Relaxed structures: Si3N4

Hydrostatic pressure was applied to Si3N4. The atoms and the lattice relaxed at each pressure.

Si3N4 (P63/m), at 3 GPa, relaxed in r2SCAN:
{"group": "P6_3/m", "cell": {"a": 7.575, "c": 2.895}, "sites": [["N", "2d", "1/3", "2/3", 0.75], ["N", "6h", 0.0307, 0.7005, 0.25], ["Si", "6h", 0.1748, 0.7687, 0.75]]}

Si3N4 (P63/m), at 3 GPa, relaxed in r2SCAN+rVV10:
{"group": "P6_3/m", "cell": {"a": 7.567, "c": 2.893}, "sites": [["N", "2d", "1/3", "2/3", 0.75], ["N", "6h", 0.0303, 0.7002, 0.25], ["Si", "6h", 0.1744, 0.7683, 0.75]]}

Si3N4 (P63/m), at 6 GPa, relaxed in r2SCAN:
{"group": "P6_3/m", "cell": {"a": 7.546, "c": 2.885}, "sites": [["N", "2d", "1/3", "2/3", 0.75], ["N", "6h", 0.0301, 0.7001, 0.25], ["Si", "6h", 0.1742, 0.7681, 0.75]]}

Si3N4 (P63/m), at 6 GPa, relaxed in r2SCAN+rVV10:
{"group": "P6_3/m", "cell": {"a": 7.538, "c": 2.883}, "sites": [["N", "2d", "1/3", "2/3", 0.75], ["N", "6h", 0.0297, 0.6997, 0.25], ["Si", "6h", 0.1738, 0.7677, 0.75]]}

Si3N4 (P63/m), at 9 GPa, relaxed in r2SCAN:
{"group": "P6_3/m", "cell": {"a": 7.519, "c": 2.876}, "sites": [["N", "2d", "1/3", "2/3", 0.75], ["N", "6h", 0.0295, 0.6996, 0.25], ["Si", "6h", 0.1736, 0.7675, 0.75]]}

Si3N4 (P63/m), at 9 GPa, relaxed in r2SCAN+rVV10:
{"group": "P6_3/m", "cell": {"a": 7.511, "c": 2.874}, "sites": [["N", "2d", "1/3", "2/3", 0.75], ["N", "6h", 0.0292, 0.6993, 0.25], ["Si", "6h", 0.1732, 0.7671, 0.75]]}
